Relaxed structures: K3Ta2NbO9

One point defect at a time was put into K3Ta2NbO9: O vacancy (site 2 of 4); Ta vacancy; Nb-on-Ta antisite. The perfect cell has 30 atoms. Its lattice was held, and the atoms relaxed.

A neutral O vacancy (site 2 of 4) in K3Ta2NbO9 (P4/mmm), 30-atom cell, spin-polarized, relaxed in PBEsol (VASP):
29
Lattice="-3.9888 3.9888 0 -3.9888 -3.9888 0 3.9888 0 11.9666" pbc="T T T"
O -3.989 -2.017 0.048
O -6.006 0 0.048
Nb -3.989 0 0.044
O -1.972 0 0.048
O -3.989 2.017 0.048
K -1.994 -1.994 1.976
O -3.989 0 2.009
K -1.994 1.994 1.976
O -3.989 -2.02 3.933
O -6.009 0 3.933
Ta -3.989 0 3.949
O -1.969 0 3.933
O -3.989 2.02 3.933
Ta 0 0 4.155
O -3.989 0 5.935
K -1.994 -1.994 6.013
O 0 0 6.007
K -1.994 1.994 6.013
Ta -3.989 0 7.907
O 0 -1.994 7.974
O -1.994 0 7.974
O 1.994 0 7.974
O 0 1.994 7.974
Ta 0 0 8.076
O -3.989 0 9.935
K -1.994 -1.994 9.971
O 0 0 10.008
K -1.994 1.994 9.971
Nb -3.989 0 11.806

A neutral Ta vacancy in K3Ta2NbO9 (P4/mmm), 30-atom cell, spin-polarized, relaxed in PBEsol (VASP):
29
Lattice="-3.9888 3.9888 0 -3.9888 -3.9888 0 3.9888 0 11.9666" pbc="T T T"
Nb 0 0 0.108
O 0 0 1.893
O -3.989 0 1.954
K -1.994 -1.994 2.114
K -1.994 1.994 2.114
O -3.989 -1.924 3.993
O -5.913 0 3.993
Ta -3.989 0 3.985
O -2.064 0 3.993
O -3.989 1.924 3.993
K -1.994 -1.994 5.854
K -1.994 1.994 5.854
O -3.989 0 6.019
O 0 0 6.068
Ta 0 0 7.921
O 0 -1.996 7.996
Ta -3.989 0 7.992
O -1.996 0 7.996
O 1.996 0 7.996
O 0 1.996 7.996
O -3.989 0 9.93
K -1.994 -1.994 9.991
O 0 0 9.996
K -1.994 1.994 9.991
O 0 -1.985 11.938
O -1.985 0 11.938
O 1.985 0 11.938
O 0 1.985 11.938
Nb 0 0 11.951

A neutral Nb-on-Ta antisite in K3Ta2NbO9 (P4/mmm), 30-atom cell, relaxed in PBEsol (VASP):
30
Lattice="-3.9888 3.9888 0 -3.9888 -3.9888 0 3.9888 0 11.9666" pbc="T T T"
O -3.989 -1.994 0.001
O -5.983 0 0.001
Nb -3.989 0 0
O -1.994 0 0.001
Nb 0 0 0.003
O -3.989 1.994 0.001
K -1.994 -1.994 1.989
O -3.989 0 1.992
O 0 0 1.993
K -1.994 1.994 1.989
O -3.989 -1.996 3.986
O -5.985 0 3.986
Ta -3.989 0 3.989
O -1.992 0 3.986
Nb 0 0 3.989
O -3.989 1.996 3.986
K -1.994 -1.994 5.978
O -3.989 0 5.982
O 0 0 5.981
K -1.994 1.994 5.978
O 0 -1.994 7.978
Ta -3.989 0 7.981
O -1.994 0 7.978
Ta 0 0 7.978
O 1.994 0 7.978
O 0 1.994 7.978
K -1.994 -1.994 9.984
O -3.989 0 9.974
O 0 0 9.976
K -1.994 1.994 9.984
